IrRuCu2Al4 (P3m1)

This crystal was modelled from IrAgCu2Al4 (P3m1; itself made from IrAl3 by substitution) by replacing Ag by Ru.

How was it computed?
Structure relaxed by r2SCAN in our DFT code. Relaxed separately: PBEsol (our DFT code), the hybrid HISS+SOC (our DFT code) and the machine-learned potential PET-OMat-S.

Computing times, on virtual CPUs of a shared AMD EPYC server
Method | k-points | One run
r2SCAN (our DFT code) | 11×11×5 | 74 s on 1 CPU
r2SCAN (VASP) | 11×11×5 | not given
PBEsol (our DFT code) | 11×11×5 | 47 s on 1 CPU
r2SCAN+SOC (our DFT code) | 11×11×5 | 2.1 min on 1 CPU
HSE06 (our DFT code) | 9×9×4 | 72 s on 4 CPUs
HISS+SOC (our DFT code) | 9×9×4 | 2.7 min on 16 CPUs
PET-OMat-S | n/a | under 1 s on 1 CPU
One run is the wall time to compute the 8-atom cell from scratch, at fixed geometry with those k-points, plus any analysis of its bands, orbitals and charges, which differs between methods.

HISS+SOC tends to make a metal's bands too wide and its moments too large, so a GGA is often nearer to measurement. HISS is a doubly range-separated hybrid on PBE, with exact exchange only at middle range. The density of states is a broadened average over interpolated bands, and can be 20% or more from the value at the Fermi level itself.

What does the calculation predict?
Property | r2SCAN | PBEsol | HISS+SOC | PET-OMat-S
Formation energy (eV/atom) | −0.446 | −0.384 | n/a | −0.402
Volume per atom (Å³) | 14.40 | 14.33 | 14.34 | 14.72
Bulk modulus (GPa) | n/a | 157 | n/a | 143
Density of states at E_F (states/eV per atom) | 0.43 | 0.46 | 0.36 | n/a
Shear modulus (GPa) | n/a | 48 | n/a | 43
Debye temperature from elasticity (K) | n/a | 347 | n/a | 328
Highest phonon at Γ (cm⁻¹) | n/a | 387 | n/a | 370

It has no band gap in r2SCAN. It has none in HSE06 or HISS+SOC either.

What is known of its stability?
At 0 K, PBEsol finds an imaginary vibration in a supercell of 256 atoms, which may only come from too few k-points.

Where are the atoms?
The crystal is trigonal (P3m1). Its primitive cell in POSCAR format:
IrRuCu2Al4
1.0
4.1328 0 0
-2.0664 3.5792 0
0 0 7.7875
Al Cu Ru Ir
4 2 1 1
Direct
0 0 0.6893
0.6667 0.3333 0.0867
0.6667 0.3333 0.4258
0.3333 0.6667 0.9057
0 0 0.3329
0.3333 0.6667 0.5698
0.3333 0.6667 0.2294
0.6667 0.3333 0.7604